Relaxed structures: TiSiC2

Biaxial strain was applied to TiSiC2 in the (001) plane. Positive strain is tensile. Indices refer to the conventional cell of the ordered crystal (Cm). The atoms and the rest of the lattice relaxed, so that the only stress is the imposed one.

TiSiC2 (Cm), -1.6% biaxial strain in the (001) plane, relaxed in PBE:
{"group": "Cm", "cell": {"a": 36.272, "b": 3.158, "c": 5.677, "beta": 92.62}, "sites": [["C", "2a", 0.0145, 0, 0.3308], ["C", "2a", 0.0148, 0.5, 0.8318], ["C", "2a", 0.0844, 0, 0.699], ["C", "2a", 0.0861, 0.5, 0.159], ["C", "2a", 0.1577, 0, 0.3851], ["C", "2a", 0.1639, 0.5, 0.8798], ["C", "2a", 0.2316, 0, 0.0729], ["C", "2a", 0.2333, 0.5, 0.5989], ["C", "2a", 0.3081, 0, 0.7866], ["C", "2a", 0.3083, 0.5, 0.2781], ["C", "2a", 0.373, 0.5, 0.6288], ["C", "2a", 0.3767, 0, 0.1309], ["C", "2a", 0.4464, 0.5, 0.9973], ["C", "2a", 0.4468, 0, 0.4653], ["Si", "2a", 0.0676, 0.5, 0.8424], ["Si", "2a", 0.216, 0.5, 0.9112], ["Si", "2a", 0.3591, 0, 0.7971], ["Si", "2a", 0.3594, 0.5, 0.2914], ["Si", "2a", 0.4294, 0, 0.1454], ["Si", "2a", 0.4987, 0.5, 0.9974], ["Si", "2a", 0.4991, 0, 0.4931], ["Ti", "2a", 0.071, 0, 0.3467], ["Ti", "2a", 0.1409, 0, 0.7145], ["Ti", "2a", 0.1417, 0.5, 0.1982], ["Ti", "2a", 0.2141, 0, 0.411], ["Ti", "2a", 0.2883, 0, 0.1046], ["Ti", "2a", 0.2899, 0.5, 0.6056], ["Ti", "2a", 0.4292, 0.5, 0.6472]]}

TiSiC2 (Cm), -0.8% biaxial strain in the (001) plane, relaxed in PBE:
{"group": "Cm", "cell": {"a": 36.567, "b": 3.183, "c": 5.642, "beta": 92.61}, "sites": [["C", "2a", 0.0531, 0.5, 0.5346], ["C", "2a", 0.0535, 0, 0.0042], ["C", "2a", 0.1232, 0.5, 0.8717], ["C", "2a", 0.127, 0, 0.3735], ["C", "2a", 0.1915, 0, 0.7263], ["C", "2a", 0.1917, 0.5, 0.2174], ["C", "2a", 0.2665, 0, 0.4018], ["C", "2a", 0.2683, 0.5, 0.9272], ["C", "2a", 0.3361, 0, 0.1173], ["C", "2a", 0.3421, 0.5, 0.612], ["C", "2a", 0.4138, 0, 0.8369], ["C", "2a", 0.4156, 0.5, 0.2979], ["C", "2a", 0.4851, 0, 0.167], ["C", "2a", 0.4856, 0.5, 0.6681], ["Si", "2a", 0.001, 0.5, 0.5065], ["Si", "2a", 0.0014, 0, 0.0023], ["Si", "2a", 0.0706, 0.5, 0.8565], ["Si", "2a", 0.1406, 0, 0.7118], ["Si", "2a", 0.141, 0.5, 0.2064], ["Si", "2a", 0.2842, 0, 0.088], ["Si", "2a", 0.4325, 0, 0.1552], ["Ti", "2a", 0.071, 0, 0.3553], ["Ti", "2a", 0.2102, 0, 0.3967], ["Ti", "2a", 0.2117, 0.5, 0.8976], ["Ti", "2a", 0.2859, 0.5, 0.5878], ["Ti", "2a", 0.3585, 0, 0.797], ["Ti", "2a", 0.3592, 0.5, 0.2815], ["Ti", "2a", 0.4293, 0.5, 0.6516]]}

TiSiC2 (Cm), +0.8% biaxial strain in the (001) plane, relaxed in PBE:
{"group": "Cm", "cell": {"a": 37.157, "b": 3.235, "c": 5.574, "beta": 92.65}, "sites": [["C", "2a", 0.0143, 0, 0.3344], ["C", "2a", 0.0149, 0.5, 0.8356], ["C", "2a", 0.0843, 0, 0.7085], ["C", "2a", 0.0864, 0.5, 0.1714], ["C", "2a", 0.1582, 0, 0.3936], ["C", "2a", 0.164, 0.5, 0.8886], ["C", "2a", 0.2318, 0, 0.0729], ["C", "2a", 0.2338, 0.5, 0.5971], ["C", "2a", 0.3086, 0, 0.7743], ["C", "2a", 0.3089, 0.5, 0.2649], ["C", "2a", 0.3731, 0.5, 0.6217], ["C", "2a", 0.3771, 0, 0.1232], ["C", "2a", 0.4467, 0.5, 0.9927], ["C", "2a", 0.4473, 0, 0.4653], ["Si", "2a", 0.0672, 0.5, 0.8497], ["Si", "2a", 0.2155, 0.5, 0.9136], ["Si", "2a", 0.359, 0, 0.7867], ["Si", "2a", 0.3595, 0.5, 0.2817], ["Si", "2a", 0.4294, 0, 0.1398], ["Si", "2a", 0.4984, 0.5, 0.9985], ["Si", "2a", 0.4989, 0, 0.4944], ["Ti", "2a", 0.0702, 0, 0.352], ["Ti", "2a", 0.1407, 0, 0.7264], ["Ti", "2a", 0.1413, 0.5, 0.2126], ["Ti", "2a", 0.214, 0, 0.4146], ["Ti", "2a", 0.2882, 0, 0.0976], ["Ti", "2a", 0.2897, 0.5, 0.5985], ["Ti", "2a", 0.4288, 0.5, 0.6398]]}

TiSiC2 (Cm), +1.6% biaxial strain in the (001) plane, relaxed in PBE:
{"group": "Cm", "cell": {"a": 37.452, "b": 3.26, "c": 5.541, "beta": 92.68}, "sites": [["C", "2a", 0.0142, 0, 0.3354], ["C", "2a", 0.0149, 0.5, 0.8368], ["C", "2a", 0.0842, 0, 0.711], ["C", "2a", 0.0866, 0.5, 0.175], ["C", "2a", 0.1584, 0, 0.3967], ["C", "2a", 0.164, 0.5, 0.8914], ["C", "2a", 0.2318, 0, 0.0734], ["C", "2a", 0.234, 0.5, 0.597], ["C", "2a", 0.3088, 0, 0.7702], ["C", "2a", 0.309, 0.5, 0.2606], ["C", "2a", 0.3731, 0.5, 0.6196], ["C", "2a", 0.3772, 0, 0.1207], ["C", "2a", 0.4467, 0.5, 0.9912], ["C", "2a", 0.4474, 0, 0.4652], ["Si", "2a", 0.067, 0.5, 0.8518], ["Si", "2a", 0.2154, 0.5, 0.9146], ["Si", "2a", 0.359, 0, 0.7834], ["Si", "2a", 0.3595, 0.5, 0.2786], ["Si", "2a", 0.4293, 0, 0.138], ["Si", "2a", 0.4983, 0.5, 0.9988], ["Si", "2a", 0.4988, 0, 0.4947], ["Ti", "2a", 0.07, 0, 0.3531], ["Ti", "2a", 0.1405, 0, 0.7303], ["Ti", "2a", 0.1413, 0.5, 0.2175], ["Ti", "2a", 0.214, 0, 0.4163], ["Ti", "2a", 0.2882, 0, 0.0952], ["Ti", "2a", 0.2896, 0.5, 0.5962], ["Ti", "2a", 0.4287, 0.5, 0.6372]]}

TiSiC2 (Cm), +1.6% biaxial strain in the (001) plane, other dimensions held, relaxed in PBE:
{"group": "Cm", "cell": {"a": 37.452, "b": 3.26, "c": 5.608, "beta": 92.66}, "sites": [["C", "2a", 0.0143, 0, 0.3351], ["C", "2a", 0.015, 0.5, 0.8363], ["C", "2a", 0.0845, 0, 0.7093], ["C", "2a", 0.0864, 0.5, 0.1729], ["C", "2a", 0.1583, 0, 0.3927], ["C", "2a", 0.1639, 0.5, 0.8883], ["C", "2a", 0.2319, 0, 0.0717], ["C", "2a", 0.2337, 0.5, 0.5956], ["C", "2a", 0.3086, 0, 0.7736], ["C", "2a", 0.3089, 0.5, 0.2647], ["C", "2a", 0.3731, 0.5, 0.6219], ["C", "2a", 0.3771, 0, 0.1233], ["C", "2a", 0.4467, 0.5, 0.9928], ["C", "2a", 0.4472, 0, 0.466], ["Si", "2a", 0.0673, 0.5, 0.8509], ["Si", "2a", 0.2155, 0.5, 0.9123], ["Si", "2a", 0.3589, 0, 0.7865], ["Si", "2a", 0.3594, 0.5, 0.2819], ["Si", "2a", 0.4294, 0, 0.1403], ["Si", "2a", 0.4984, 0.5, 0.9992], ["Si", "2a", 0.4988, 0, 0.4949], ["Ti", "2a", 0.0701, 0, 0.3528], ["Ti", "2a", 0.1408, 0, 0.7257], ["Ti", "2a", 0.1413, 0.5, 0.2126], ["Ti", "2a", 0.214, 0, 0.4133], ["Ti", "2a", 0.2883, 0, 0.0971], ["Ti", "2a", 0.2896, 0.5, 0.5982], ["Ti", "2a", 0.4288, 0.5, 0.6398]]}
